Relaxed structures: Tl2PdClBr3

One point defect at a time was put into Tl2PdClBr3: Br vacancy (site 2 of 2); Tl vacancy; Cl-on-Tl antisite. The perfect cell has 28 atoms. Its lattice was held, and the atoms relaxed.

Tl2PdClBr3 (Amm2), relaxed in r2SCAN:
{"group": "Amm2", "cell": {"a": 4.302, "b": 10.283, "c": 10.688}, "sites": [["Br", "2b", 0.5, 0, 0.5224], ["Br", "4e", 0.5, 0.239, 0.7511], ["Cl", "2b", 0.5, 0, 0.9691], ["Pd", "2b", 0.5, 0, 0.7509], ["Tl", "4d", 0, 0.2415, 0.0004]]}

A neutral Br vacancy (site 2 of 2) in Tl2PdClBr3 (Amm2), 28-atom cell, spin-polarized, relaxed in r2SCAN:
27
Lattice="0 10.2831 0 0 0 -10.6877 -8.6048 5.1416 -5.3439" pbc="T T T"
Br -6.454 7.867 -13.359
Pd -6.454 10.326 -13.356
Br -6.454 12.782 -13.348
Cl -6.454 10.307 -11.023
Cl -2.168 10.252 -11.024
Tl -4.254 12.775 -10.759
Tl -8.522 7.72 -10.644
Tl -4.385 7.72 -10.644
Tl -0.048 7.831 -10.612
Br -2.13 5.111 -10.455
Br -6.454 5.027 -10.419
Br -2.195 2.658 -8.01
Pd -2.144 5.109 -8.013
Pd -6.454 5.331 -7.957
Br -2.112 7.574 -8.012
Br -6.454 7.899 -8.008
Cl -2.134 5.111 -5.68
Cl -6.454 5.063 -5.601
Tl -8.527 7.57 -5.399
Tl -4.38 7.57 -5.399
Tl -0.048 7.634 -5.415
Tl -4.254 2.689 -5.268
Br -6.454 10.326 -5.112
Br -2.173 10.253 -5.112
Br -2.191 2.432 -2.669
Br -2.107 7.8 -2.667
Pd -2.158 10.251 -2.669

A neutral Br vacancy (site 2 of 2) in Tl2PdClBr3 (Amm2), 28-atom cell, spin-polarized, relaxed in PBEsol:
27
Lattice="0 10.1212 0 0 0 -10.4596 -8.4686 5.0606 -5.2298" pbc="T T T"
Br -6.351 7.737 -13.071
Pd -6.351 10.169 -13.068
Br -6.351 12.597 -13.065
Cl -6.351 10.15 -10.762
Cl -2.131 10.092 -10.767
Tl -4.187 12.584 -10.527
Tl -8.394 7.595 -10.424
Tl -4.308 7.595 -10.424
Tl -0.043 7.698 -10.393
Br -2.098 5.032 -10.257
Br -6.351 4.958 -10.201
Br -2.159 2.607 -7.841
Pd -2.116 5.03 -7.841
Pd -6.351 5.229 -7.781
Br -2.087 7.464 -7.843
Br -6.351 7.744 -7.837
Cl -6.351 4.988 -5.47
Cl -2.103 5.031 -5.538
Tl -8.399 7.457 -5.275
Tl -4.304 7.457 -5.275
Tl -0.047 7.523 -5.298
Tl -4.191 2.637 -5.164
Br -2.136 10.093 -5.027
Br -6.351 10.161 -5.028
Br -2.147 2.404 -2.613
Br -2.076 7.667 -2.611
Pd -2.119 10.091 -2.611

A neutral Tl vacancy in Tl2PdClBr3 (Amm2), 28-atom cell, relaxed in r2SCAN:
27
Lattice="0 10.2831 0 0 0 -10.6877 -8.6048 5.1416 -5.3439" pbc="T T T"
Br -6.405 7.87 -13.378
Pd -6.414 10.315 -13.379
Br -6.458 12.767 -13.369
Cl -6.346 10.331 -11.058
Cl -2.155 10.257 -10.993
Tl 0 2.479 -10.675
Tl -4.471 7.791 -10.68
Tl 0 7.802 -10.685
Tl -4.294 12.798 -10.686
Br -2.126 5.163 -10.474
Br -6.431 5.107 -10.412
Br -2.2 2.728 -8.034
Pd -6.431 5.109 -7.98
Pd -2.191 5.173 -8.035
Br -6.421 7.552 -7.967
Br -2.147 7.626 -8.025
Br -6.463 12.939 -7.988
Cl -2.259 5.189 -5.714
Cl -6.45 5.116 -5.649
Tl -4.134 2.649 -5.336
Tl 0 7.58 -5.341
Tl -4.31 7.657 -5.342
Br -2.174 10.249 -5.068
Br -6.479 10.304 -5.13
Br -2.184 2.411 -2.623
Br -2.142 7.798 -2.644
Pd -2.174 10.25 -2.636

A neutral Tl vacancy in Tl2PdClBr3 (Amm2), 28-atom cell, relaxed in PBEsol:
27
Lattice="0 10.1212 0 0 0 -10.4596 -8.4686 5.0606 -5.2298" pbc="T T T"
Br -6.294 7.73 -13.094
Pd -6.311 10.149 -13.091
Br -6.363 12.574 -13.082
Cl -6.246 10.164 -10.797
Cl -2.11 10.098 -10.737
Tl -4.379 7.659 -10.452
Tl 0 7.668 -10.457
Tl -4.229 12.602 -10.456
Tl 0 2.45 -10.448
Br -2.091 5.079 -10.273
Br -6.323 5.03 -10.216
Br -2.175 2.67 -7.864
Pd -2.157 5.089 -7.861
Br -2.105 7.513 -7.852
Pd -6.33 5.03 -7.808
Br -6.308 7.448 -7.796
Br -6.369 12.727 -7.819
Cl -2.223 5.103 -5.568
Cl -6.358 5.037 -5.507
Tl -4.09 2.599 -5.222
Tl -4.239 7.542 -5.226
Tl 0 7.479 -5.229
Br -6.378 10.139 -5.043
Br -2.145 10.091 -4.987
Br -2.16 2.387 -2.567
Br -2.1 7.667 -2.589
Pd -2.139 10.091 -2.579

A neutral Cl-on-Tl antisite in Tl2PdClBr3 (Amm2), 28-atom cell, relaxed in r2SCAN:
28
Lattice="0 10.2831 0 0 0 -10.6877 -8.6048 5.1416 -5.3439" pbc="T T T"
Br -6.494 12.633 -13.3
Pd -6.68 10.205 -13.129
Br -6.846 7.763 -13.042
Cl -8.599 6.79 -11.611
Cl -2.099 10.325 -11.142
Cl -6.617 10.281 -10.812
Tl -4.298 12.663 -10.783
Tl -0.132 2.54 -10.701
Tl -0.001 7.818 -10.674
Br -2.173 5.338 -10.552
Tl -8.508 12.73 -10.607
Tl -4.411 7.827 -10.498
Br -6.102 4.954 -10.224
Br -2.507 2.911 -8.183
Pd -2.278 5.334 -8.106
Br -2.14 7.799 -8.005
Br -6.414 7.492 -7.912
Pd -6.333 5.04 -7.814
Br -6.434 12.861 -7.802
Cl -2.257 5.256 -5.778
Cl -6.452 5.143 -5.474
Tl -4.306 7.555 -5.47
Tl -4.194 2.808 -5.317
Br -1.792 10.56 -5.186
Br -6.534 10.129 -4.882
Br -2.12 8.029 -2.82
Pd -1.936 10.483 -2.759
Br -1.985 2.646 -2.672

A neutral Cl-on-Tl antisite in Tl2PdClBr3 (Amm2), 28-atom cell, relaxed in PBEsol:
28
Lattice="0 10.1212 0 0 0 -10.4596 -8.4686 5.0606 -5.2298" pbc="T T T"
Br -6.395 12.452 -13.034
Pd -6.56 10.048 -12.864
Br -6.701 7.639 -12.782
Cl -8.467 6.662 -11.382
Cl -2.066 10.153 -10.877
Cl -6.491 10.124 -10.571
Tl -4.225 12.465 -10.568
Tl -0.135 2.511 -10.456
Tl -0.004 7.68 -10.452
Tl -8.361 12.542 -10.379
Br -2.149 5.248 -10.343
Tl -4.332 7.696 -10.271
Br -6.012 4.879 -10.025
Br -2.467 2.86 -8.001
Pd -2.249 5.257 -7.922
Br -2.105 7.69 -7.822
Br -6.328 7.387 -7.737
Pd -6.233 4.963 -7.639
Br -6.322 12.651 -7.64
Cl -2.218 5.181 -5.623
Cl -6.357 5.065 -5.331
Tl -4.249 7.439 -5.342
Tl -4.14 2.763 -5.194
Br -1.786 10.378 -5.093
Br -6.434 9.985 -4.822
Br -2.081 7.88 -2.749
Pd -1.91 10.307 -2.696
Br -1.959 2.608 -2.614
